Relaxed structures: Hf2SnSe6

One point defect at a time was put into a sheet of Hf2SnSe6: Se vacancy; Se-on-Sn antisite; Hf-on-Sn antisite. The perfect cell has 36 atoms. Its lattice was held, and the atoms relaxed.

A sheet of Hf2SnSe6, relaxed in HSE06:
36
Lattice="13.1587 0 0 -6.5793 11.3958 0 0 0 16.1915" pbc="T T F"
Se 2.21 0 6.532
Se 8.789 0 6.532
Se -1.105 1.914 6.532
Se 5.474 1.914 6.532
Se 2.185 3.784 6.532
Se 8.764 3.784 6.532
Se -1.08 5.698 6.532
Se 5.499 5.698 6.532
Se -4.395 7.612 6.532
Se 2.185 7.612 6.532
Se -1.105 9.482 6.532
Se 5.474 9.482 6.532
Sn 0 0 8.096
Sn 6.579 0 8.096
Hf 3.29 1.899 8.096
Hf 9.869 1.899 8.096
Hf 0 3.799 8.096
Hf 6.579 3.799 8.096
Sn -3.29 5.698 8.096
Sn 3.29 5.698 8.096
Hf 0 7.597 8.096
Hf 6.579 7.597 8.096
Hf -3.29 9.496 8.096
Hf 3.29 9.496 8.096
Se 4.37 0 9.66
Se 10.949 0 9.66
Se 1.105 1.914 9.66
Se 7.684 1.914 9.66
Se -2.185 3.784 9.66
Se 4.395 3.784 9.66
Se 1.08 5.698 9.66
Se 7.659 5.698 9.66
Se -2.185 7.612 9.66
Se 4.395 7.612 9.66
Se -5.474 9.482 9.66
Se 1.105 9.482 9.66

A sheet of Hf2SnSe6, relaxed in PBEsol:
36
Lattice="13.0071 0 0 -6.5036 11.2645 0 0 0 16.1915" pbc="T T F"
Se 2.206 0 6.515
Se 8.709 0 6.515
Se -1.103 1.91 6.515
Se 5.401 1.91 6.515
Se 2.149 3.722 6.515
Se 8.652 3.722 6.515
Se -1.046 5.632 6.515
Se 5.458 5.632 6.515
Se -4.355 7.543 6.515
Se 2.149 7.543 6.515
Se -1.103 9.354 6.515
Se 5.401 9.354 6.515
Sn 0 0 8.096
Sn 6.504 0 8.096
Hf 3.252 1.877 8.096
Hf 9.755 1.877 8.096
Hf 0 3.755 8.096
Hf 6.504 3.755 8.096
Sn -3.252 5.632 8.096
Sn 3.252 5.632 8.096
Hf 0 7.51 8.096
Hf 6.504 7.51 8.096
Hf -3.252 9.387 8.096
Hf 3.252 9.387 8.096
Se 4.298 0 9.676
Se 10.801 0 9.676
Se 1.103 1.91 9.676
Se 7.606 1.91 9.676
Se -2.149 3.722 9.676
Se 4.355 3.722 9.676
Se 1.046 5.632 9.676
Se 7.55 5.632 9.676
Se -2.149 7.543 9.676
Se 4.355 7.543 9.676
Se -5.401 9.354 9.676
Se 1.103 9.354 9.676

A sheet of Hf2SnSe6, relaxed in r2SCAN:
36
Lattice="13.1851 0 0 -6.5925 11.4186 0 0 0 16.1915" pbc="T T F"
Se 2.223 0 6.533
Se 8.815 0 6.533
Se -1.111 1.925 6.533
Se 5.481 1.925 6.533
Se 2.185 3.785 6.533
Se 8.778 3.785 6.533
Se -1.074 5.709 6.533
Se 5.519 5.709 6.533
Se -4.408 7.634 6.533
Se 2.185 7.634 6.533
Se -1.111 9.494 6.533
Se 5.481 9.494 6.533
Sn 0 0 8.096
Sn 6.593 0 8.096
Hf 3.296 1.903 8.096
Hf 9.889 1.903 8.096
Hf 0 3.806 8.096
Hf 6.593 3.806 8.096
Sn -3.296 5.709 8.096
Sn 3.296 5.709 8.096
Hf 0 7.612 8.096
Hf 6.593 7.612 8.096
Hf -3.296 9.516 8.096
Hf 3.296 9.516 8.096
Se 4.37 0 9.658
Se 10.963 0 9.658
Se 1.111 1.925 9.658
Se 7.704 1.925 9.658
Se -2.185 3.785 9.658
Se 4.408 3.785 9.658
Se 1.074 5.709 9.658
Se 7.666 5.709 9.658
Se -2.185 7.634 9.658
Se 4.408 7.634 9.658
Se -5.481 9.494 9.658
Se 1.111 9.494 9.658

A neutral Se vacancy in a sheet of Hf2SnSe6, 36-atom cell, relaxed in HSE06:
35
Lattice="13.1587 0 0 -6.5793 11.3958 0 0 0 16.1915" pbc="T T F"
Se 8.729 0 6.415
Se -1.135 2.161 6.377
Se 8.714 3.808 6.416
Se 2.134 7.588 6.416
Se 5.445 9.235 6.377
Se 2.221 3.724 6.617
Se 5.474 5.637 6.551
Se -1.106 5.759 6.551
Se -4.359 7.671 6.617
Se 5.287 1.903 6.698
Se -1.292 9.493 6.698
Sn 0.082 0 7.771
Hf 9.916 1.848 7.9
Hf 3.336 9.547 7.9
Sn 6.503 0 8.138
Hf -0.025 3.783 8.131
Hf 6.676 3.808 8.063
Sn 9.861 5.621 8.072
Sn 3.282 5.775 8.072
Hf 0.096 7.587 8.063
Hf 6.554 7.613 8.131
Hf 3.338 2.254 8.514
Hf -3.242 9.142 8.514
Se 11.073 0 9.409
Se 4.169 0 9.633
Se 7.742 1.881 9.578
Se 10.916 3.714 9.618
Se 4.337 7.682 9.618
Se 1.163 9.515 9.578
Se 1.075 2.071 9.743
Se 7.69 5.631 9.663
Se 1.11 5.764 9.663
Se 7.654 9.325 9.743
Se 4.544 3.983 9.851
Se -2.035 7.413 9.851

A neutral Se vacancy in a sheet of Hf2SnSe6, 36-atom cell, relaxed in PBEsol:
35
Lattice="13.0071 0 0 -6.5036 11.2645 0 0 0 16.1915" pbc="T T F"
Se 8.653 0 6.396
Se -1.11 2.133 6.382
Se 8.619 3.746 6.389
Se 2.115 7.518 6.389
Se 5.393 9.131 6.382
Se 5.434 5.579 6.524
Se -1.07 5.685 6.524
Se 2.178 3.665 6.598
Se -4.326 7.599 6.598
Se 5.211 1.901 6.693
Se -1.292 9.364 6.693
Sn 0.099 0 7.817
Hf 9.796 1.819 7.898
Hf 3.292 9.446 7.898
Hf 6.617 3.777 8.043
Hf 0.114 7.488 8.043
Hf -0.035 3.746 8.136
Sn 9.751 5.563 8.077
Sn 3.248 5.702 8.077
Hf 6.469 7.518 8.136
Sn 6.418 0 8.154
Hf 3.294 2.244 8.503
Hf -3.21 9.02 8.503
Se 10.929 0 9.438
Se 4.074 0 9.625
Se 7.67 1.887 9.588
Se 10.798 3.649 9.635
Se 4.295 7.615 9.635
Se 1.166 9.377 9.588
Se 7.575 5.565 9.684
Se 1.071 5.7 9.684
Se 1.051 2.042 9.755
Se 7.554 9.223 9.755
Se 4.511 3.937 9.855
Se -1.992 7.327 9.855

A neutral Se vacancy in a sheet of Hf2SnSe6, 36-atom cell, relaxed in r2SCAN:
35
Lattice="13.1851 0 0 -6.5925 11.4186 0 0 0 16.1915" pbc="T T F"
Se 8.759 0 6.422
Se -1.137 2.153 6.392
Se 8.734 3.807 6.422
Se 2.142 7.611 6.422
Se 5.455 9.266 6.392
Se 2.216 3.727 6.614
Se 5.493 5.65 6.551
Se -1.1 5.769 6.551
Se -4.377 7.692 6.614
Se 5.3 1.916 6.691
Se -1.293 9.503 6.691
Sn 0.093 0 7.791
Hf 9.934 1.852 7.911
Hf 3.342 9.567 7.911
Sn 6.517 0 8.13
Hf -0.027 3.79 8.129
Hf 6.691 3.816 8.057
Sn 9.882 5.638 8.078
Sn 3.29 5.781 8.078
Hf 0.099 7.603 8.057
Hf 6.565 7.628 8.129
Hf 3.343 2.255 8.502
Hf -3.249 9.164 8.502
Se 11.093 0 9.415
Se 4.165 0 9.617
Se 7.756 1.892 9.578
Se 10.946 3.718 9.621
Se 4.354 7.7 9.621
Se 1.163 9.527 9.578
Se 1.081 2.072 9.736
Se 7.692 5.644 9.661
Se 1.099 5.775 9.661
Se 7.674 9.346 9.736
Se 4.549 3.975 9.846
Se -2.043 7.444 9.846

A neutral Se-on-Sn antisite in a sheet of Hf2SnSe6, 36-atom cell, relaxed in HSE06:
36
Lattice="13.1587 0 0 -6.5793 11.3958 0 0 0 16.1915" pbc="T T F"
Se 8.781 0 6.533
Se 5.469 1.913 6.53
Se 2.189 3.792 6.533
Se 8.768 3.779 6.53
Se -1.077 5.692 6.53
Se 5.502 5.703 6.53
Se -4.39 7.604 6.533
Se 2.188 7.616 6.53
Se -1.111 9.483 6.53
Se 2.15 0 6.586
Se -1.075 1.862 6.586
Se 5.504 9.534 6.586
Se 0 0 8.096
Sn 6.579 0 8.096
Hf 3.287 1.898 8.096
Hf 9.871 1.898 8.096
Hf 0 3.796 8.096
Hf 6.579 3.799 8.096
Sn -3.29 5.698 8.096
Sn 3.29 5.698 8.096
Hf 0 7.597 8.096
Hf 6.579 7.6 8.096
Hf -3.292 9.498 8.096
Hf 3.292 9.498 8.096
Se 11.009 0 9.605
Se 1.075 1.862 9.605
Se -5.504 9.534 9.605
Se 4.378 0 9.658
Se 7.69 1.913 9.662
Se -2.189 3.792 9.658
Se 4.391 3.779 9.662
Se 1.077 5.692 9.662
Se 7.657 5.703 9.662
Se -2.188 7.616 9.662
Se 4.39 7.604 9.658
Se 1.111 9.483 9.662

A neutral Se-on-Sn antisite in a sheet of Hf2SnSe6, 36-atom cell, relaxed in PBEsol:
36
Lattice="13.0071 0 0 -6.5036 11.2645 0 0 0 16.1915" pbc="T T F"
Se 8.696 0 6.517
Se 5.392 1.911 6.512
Se 2.155 3.733 6.517
Se 8.656 3.714 6.512
Se -1.041 5.625 6.512
Se 5.462 5.639 6.512
Se -4.348 7.531 6.517
Se 2.153 7.55 6.512
Se -1.111 9.354 6.512
Se 2.137 0 6.576
Se -1.069 1.851 6.576
Se 5.435 9.413 6.576
Se 0 0 8.096
Sn 6.504 0 8.096
Hf 3.253 1.878 8.096
Hf 9.754 1.878 8.096
Hf 0 3.756 8.096
Hf 6.504 3.755 8.096
Sn -3.252 5.632 8.096
Sn 3.252 5.632 8.096
Hf 0 7.51 8.096
Hf 6.504 7.508 8.096
Hf -3.25 9.386 8.096
Hf 3.25 9.386 8.096
Se 10.87 0 9.615
Se 1.069 1.851 9.615
Se -5.435 9.413 9.615
Se 4.311 0 9.674
Se 7.615 1.911 9.679
Se -2.155 3.733 9.674
Se 4.351 3.714 9.679
Se 1.041 5.625 9.679
Se 7.545 5.639 9.679
Se 4.348 7.531 9.674
Se -2.153 7.55 9.679
Se 1.111 9.354 9.679

A neutral Se-on-Sn antisite in a sheet of Hf2SnSe6, 36-atom cell, relaxed in r2SCAN:
36
Lattice="13.1851 0 0 -6.5925 11.4186 0 0 0 16.1915" pbc="T T F"
Se 8.807 0 6.534
Se 5.476 1.924 6.532
Se 2.189 3.791 6.534
Se 8.781 3.78 6.532
Se -1.071 5.704 6.532
Se 5.521 5.714 6.532
Se -4.404 7.627 6.534
Se 2.188 7.639 6.532
Se -1.117 9.494 6.532
Se 2.172 0 6.581
Se -1.086 1.881 6.581
Se 5.506 9.537 6.581
Se 0 0 8.096
Sn 6.593 0 8.096
Hf 3.295 1.902 8.096
Hf 9.89 1.902 8.096
Hf 0 3.804 8.096
Hf 6.593 3.806 8.096
Sn -3.296 5.709 8.096
Sn 3.296 5.709 8.096
Hf 0 7.612 8.096
Hf 6.593 7.614 8.096
Hf -3.298 9.516 8.096
Hf 3.298 9.516 8.096
Se 11.013 0 9.611
Se 1.086 1.881 9.611
Se -5.506 9.537 9.611
Se 4.378 0 9.657
Se 7.709 1.924 9.66
Se -2.189 3.791 9.657
Se 4.404 3.78 9.66
Se 1.071 5.704 9.66
Se 7.664 5.714 9.66
Se -2.188 7.639 9.66
Se 4.404 7.627 9.657
Se 1.117 9.494 9.66

A neutral Hf-on-Sn antisite in a sheet of Hf2SnSe6, 36-atom cell, relaxed in HSE06:
36
Lattice="13.1587 0 0 -6.5793 11.3958 0 0 0 16.1915" pbc="T T F"
Se 2.184 0 6.54
Se 8.798 0 6.532
Se -1.092 1.891 6.54
Se 5.47 1.911 6.537
Se 2.18 3.776 6.532
Se 8.769 3.781 6.537
Se -1.08 5.692 6.537
Se 5.499 5.704 6.537
Se -4.399 7.619 6.532
Se 2.19 7.614 6.537
Se -1.11 9.485 6.537
Se 5.487 9.504 6.54
Hf 0 0 8.096
Sn 6.579 0 8.096
Hf 3.273 1.89 8.096
Hf 9.885 1.89 8.096
Hf 0 3.78 8.096
Hf 6.579 3.799 8.096
Sn -3.29 5.698 8.096
Sn 3.29 5.698 8.096
Hf 0 7.597 8.096
Hf 6.579 7.616 8.096
Hf -3.306 9.506 8.096
Hf 3.306 9.506 8.096
Se 4.361 0 9.659
Se 10.975 0 9.651
Se 1.092 1.891 9.651
Se 7.689 1.911 9.654
Se -2.18 3.776 9.659
Se 4.389 3.781 9.654
Se 1.08 5.692 9.654
Se 7.659 5.704 9.654
Se -2.19 7.614 9.654
Se 4.399 7.619 9.659
Se -5.487 9.504 9.651
Se 1.11 9.485 9.654

A neutral Hf-on-Sn antisite in a sheet of Hf2SnSe6, 36-atom cell, relaxed in PBEsol:
36
Lattice="13.0071 0 0 -6.5036 11.2645 0 0 0 16.1915" pbc="T T F"
Se 2.154 0 6.53
Se 8.718 0 6.517
Se -1.077 1.866 6.53
Se 5.391 1.906 6.523
Se 2.144 3.714 6.517
Se 8.661 3.715 6.523
Se -1.044 5.622 6.523
Se 5.459 5.643 6.523
Se 2.157 7.549 6.523
Se -4.359 7.55 6.517
Se -1.113 9.358 6.523
Se 5.426 9.399 6.53
Hf 0 0 8.096
Sn 6.504 0 8.096
Hf 3.228 1.864 8.096
Hf 9.779 1.864 8.096
Hf 0 3.727 8.096
Hf 6.504 3.755 8.096
Sn -3.252 5.632 8.096
Sn 3.252 5.632 8.096
Hf 0 7.51 8.096
Hf 6.504 7.537 8.096
Hf -3.276 9.401 8.096
Hf 3.276 9.401 8.096
Se 4.289 0 9.675
Se 10.853 0 9.662
Se 1.077 1.866 9.662
Se 7.616 1.906 9.669
Se -2.144 3.714 9.675
Se 4.346 3.715 9.669
Se 1.044 5.622 9.669
Se 7.548 5.643 9.669
Se -2.157 7.549 9.669
Se 4.359 7.55 9.675
Se -5.426 9.399 9.662
Se 1.113 9.358 9.669

A neutral Hf-on-Sn antisite in a sheet of Hf2SnSe6, 36-atom cell, relaxed in r2SCAN:
36
Lattice="13.1851 0 0 -6.5925 11.4186 0 0 0 16.1915" pbc="T T F"
Se 2.188 0 6.547
Se 8.824 0 6.534
Se -1.094 1.895 6.547
Se 5.475 1.922 6.539
Se 2.181 3.777 6.534
Se 8.783 3.781 6.539
Se -1.073 5.703 6.539
Se 5.519 5.716 6.539
Se -4.412 7.642 6.534
Se 2.191 7.638 6.539
Se -1.117 9.497 6.539
Se 5.499 9.524 6.547
Hf 0 0 8.096
Sn 6.593 0 8.096
Hf 3.279 1.893 8.096
Hf 9.907 1.893 8.096
Hf 0 3.786 8.096
Hf 6.593 3.806 8.096
Sn -3.296 5.709 8.096
Sn 3.296 5.709 8.096
Hf 0 7.612 8.096
Hf 6.593 7.633 8.096
Hf -3.314 9.526 8.096
Hf 3.314 9.526 8.096
Se 10.997 0 9.644
Se 1.094 1.895 9.644
Se -5.499 9.524 9.644
Se 4.361 0 9.657
Se 7.71 1.922 9.652
Se -2.181 3.777 9.657
Se 4.402 3.781 9.652
Se 1.073 5.703 9.652
Se 7.666 5.716 9.652
Se -2.191 7.638 9.652
Se 4.412 7.642 9.657
Se 1.117 9.497 9.652
